Relaxed structures: Si2CGe

The amount of P in Si2CGe was varied, by putting it in place of one Ge atom in cells of 28 and 16 atoms. In each cell the atoms and the lattice relaxed.

P substituting for Ge in Si2CGe (R3m), 14.3% P, relaxed in PBE (GPAW):
{"group": "R3", "cell": {"a": 9.434, "c": 17.59}, "sites": [["C", "3a", 0, 0, 0.3965], ["C", "9b", 0.0437, 0.2178, 0.0618], ["C", "9b", 0.1476, 0.7159, 0.3974], ["Ge", "9b", 0.0518, 0.2388, 0.6936], ["Ge", "9b", 0.1373, 0.7114, 0.0292], ["P", "3a", 0, 0, 0.0296], ["Si", "3a", 0, 0, 0.5042], ["Si", "3a", 0, 0, 0.8968], ["Si", "9b", 0.0443, 0.2378, 0.5559], ["Si", "9b", 0.0455, 0.2316, 0.1709], ["Si", "9b", 0.1407, 0.7135, 0.8928], ["Si", "9b", 0.1443, 0.715, 0.506]]}

P substituting for Ge in Si2CGe (R3m), 25% P, relaxed in PBE (GPAW):
{"group": "R3m", "cell": {"a": 7.131, "c": 17.521}, "sites": [["C", "3a", 0, 0, 0.2541], ["C", "9b", 0.1753, 0.3505, 0.5858], ["Ge", "9b", 0.0055, 0.5028, 0.8857], ["P", "3a", 0, 0, 0.8861], ["Si", "3a", 0, 0, 0.3627], ["Si", "3a", 0, 0, 0.7489], ["Si", "9b", 0.1667, 0.3334, 0.0827], ["Si", "9b", 0.1686, 0.3372, 0.6953]]}
